BaCo2SbAsO8 (R3)

This crystal was built from BaCo2As2O8 (R-3) by replacing 50% of the As by P in an ordered pattern, then replacing P by Sb. Relaxed with PBE (Quantum ESPRESSO) in place of PBE (VASP), this cell has proportions that differ by 2%, so its geometry is uncertain.

Structure relaxed by PBE in the program VASP. Relaxed separately: the machine-learned potential MACE-MPA-0 and r2SCAN (VASP).

Computing times, on virtual CPUs of a shared server
Method | k-points | Work | Runs | Total CPU time
r2SCAN (VASP) | 7×7×7 | 3 cells of 13 atoms, relaxed | 20 | 57 h
MACE-MPA-0 | n/a | 3 cells of 13 atoms, relaxed, some with phonons and elastic constants | 129 | 2.7 min
This crystal was computed as one of a series. A total includes any relaxation, mostly from another method's geometry, and further runs for band edges, spin states, other properties or references, whose cells and meshes can differ.

Bulk BaCo2SbAsO8 was computed with parallel spins. At its relaxed geometry under PBE, one antiparallel start ends about 35 meV per magnetic atom higher, and no other order was tried.

The crystal is trigonal (R3). Its primitive cell in extended XYZ format, in Å:
13
Lattice="5.0986 0 0 2.5493 -4.4155 0 -2.5493 1.4718 -8.3888" pbc="T T T"
O 5.099 -2.944 -4.694
O 0 0 -3.517
O 1.753 -2.946 -1.292
O 4.224 -1.425 -1.292
O 1.671 -0.045 -1.292
O 3.444 -0.13 -7.22
O 0.94 -1.368 -7.22
O 3.264 -2.917 -7.22
Co 0 0 -8.378
Co 5.099 -2.944 -0.082
Sb 5.099 -2.944 -6.585
As 0 0 -1.815
Ba 2.549 -1.472 -3.92

Co has 6 O at 2.02 to 2.13 Å; Sb has 4 O at 1.89 to 1.94 Å; As has 4 O at 1.70 to 1.75 Å.

Property | PBE | MACE-MPA-0 | r2SCAN
Band gap (eV) | 0.03 | n/a | 0.77
Formation energy (eV/atom) | −1.390 | n/a | n/a
Spin moment per atom (μB) | 0.46 | n/a | 0.46
Volume per atom (Å³) | 14.53 | 14.90 | 13.70
Bulk modulus (GPa) | n/a | 56 | n/a

The PBE gap is so narrow that the bands may be crossed or inverted.

At 0 K, MACE-MPA-0 finds no imaginary vibration in a supercell of 52 atoms.